Relaxed structures: Pb4Sn3Se7

Biaxial strain was applied to Pb4Sn3Se7 in the (0001) plane. Positive strain is tensile. Indices refer to the conventional cell of the ordered crystal (R-3m). On the cubic axes of the simpler crystal in which Sn and Pb aren't told apart, (0001) is of the type {111}. The atoms and the rest of the lattice relaxed, so that the only stress is the imposed one.

Pb4Sn3Se7 (R-3m), -2% biaxial strain in the (0001) plane, relaxed in LDA (VASP):
{"group": "R-3m", "cell": {"a": 4.144, "c": 74.247}, "sites": [["Pb", "6c", 0, 0, 0.2141], ["Pb", "6c", 0, 0, 0.3577], ["Se", "3a", 0, 0, 0], ["Se", "6c", 0, 0, 0.1437], ["Se", "6c", 0, 0, 0.2844], ["Se", "6c", 0, 0, 0.4281], ["Sn", "3b", 0, 0, 0.5], ["Sn", "6c", 0, 0, 0.0718]]}

Pb4Sn3Se7 (R-3m), -1% biaxial strain in the (0001) plane, relaxed in LDA (VASP):
{"group": "R-3m", "cell": {"a": 4.186, "c": 73.357}, "sites": [["Pb", "6c", 0, 0, 0.2141], ["Pb", "6c", 0, 0, 0.3577], ["Se", "3a", 0, 0, 0], ["Se", "6c", 0, 0, 0.1437], ["Se", "6c", 0, 0, 0.2844], ["Se", "6c", 0, 0, 0.4281], ["Sn", "3b", 0, 0, 0.5], ["Sn", "6c", 0, 0, 0.0718]]}

Pb4Sn3Se7 (R-3m), +1% biaxial strain in the (0001) plane, relaxed in LDA (VASP):
{"group": "R-3m", "cell": {"a": 4.271, "c": 71.747}, "sites": [["Pb", "6c", 0, 0, 0.2141], ["Pb", "6c", 0, 0, 0.3577], ["Se", "3a", 0, 0, 0], ["Se", "6c", 0, 0, 0.1437], ["Se", "6c", 0, 0, 0.2845], ["Se", "6c", 0, 0, 0.4281], ["Sn", "3b", 0, 0, 0.5], ["Sn", "6c", 0, 0, 0.0717]]}

Pb4Sn3Se7 (R-3m), +2% biaxial strain in the (0001) plane, relaxed in LDA (VASP):
{"group": "R-3m", "cell": {"a": 4.313, "c": 70.931}, "sites": [["Pb", "6c", 0, 0, 0.2141], ["Pb", "6c", 0, 0, 0.3577], ["Se", "3a", 0, 0, 0], ["Se", "6c", 0, 0, 0.1437], ["Se", "6c", 0, 0, 0.2845], ["Se", "6c", 0, 0, 0.4281], ["Sn", "3b", 0, 0, 0.5], ["Sn", "6c", 0, 0, 0.0718]]}

Pb4Sn3Se7 (R-3m), +2% biaxial strain in the (0001) plane, other dimensions held, relaxed in LDA (VASP):
{"group": "R-3m", "cell": {"a": 4.313, "c": 72.549}, "sites": [["Pb", "6c", 0, 0, 0.2141], ["Pb", "6c", 0, 0, 0.3577], ["Se", "3a", 0, 0, 0], ["Se", "6c", 0, 0, 0.1437], ["Se", "6c", 0, 0, 0.2845], ["Se", "6c", 0, 0, 0.4281], ["Sn", "3b", 0, 0, 0.5], ["Sn", "6c", 0, 0, 0.0717]]}
